Relaxed structures: Pt2S2SeTe

In Pt2S2SeTe, every Pt atom was replaced by Zr, Mo, Sn or Hf. Each began in the structure of Pt2S2SeTe, and the atoms and the lattice relaxed within its symmetry.

Pt2S2SeTe (P21/m), relaxed in PBEsol (VASP) (doubtful):
{"group": "P2_1/m", "cell": {"a": 5.013, "b": 3.739, "c": 12.902, "beta": 91.04}, "sites": [["Pt", "2e", 0.0068, 0.75, 0.6251], ["Pt", "2e", 0.0177, 0.25, 0.8628], ["S", "2e", 0.2249, 0.75, 0.2993], ["S", "2e", 0.2556, 0.75, 0.7851], ["Se", "2e", 0.2568, 0.25, 0.5416], ["Te", "2e", 0.2656, 0.25, 0.0477]]}

Hf2S2SeTe (P21/m), held on the lattice of Pt2S2SeTe, relaxed in PBEsol (VASP):
{"group": "P2_1/m", "cell": {"a": 5.013, "b": 3.739, "c": 12.902, "beta": 91.05}, "sites": [["Hf", "2e", 0.0036, 0.25, 0.3795], ["Hf", "2e", 0.0242, 0.25, 0.8448], ["S", "2e", 0.2717, 0.75, 0.3034], ["S", "2e", 0.2895, 0.75, 0.7795], ["Se", "2e", 0.2951, 0.25, 0.5442], ["Te", "2e", 0.2803, 0.25, 0.0444]]}
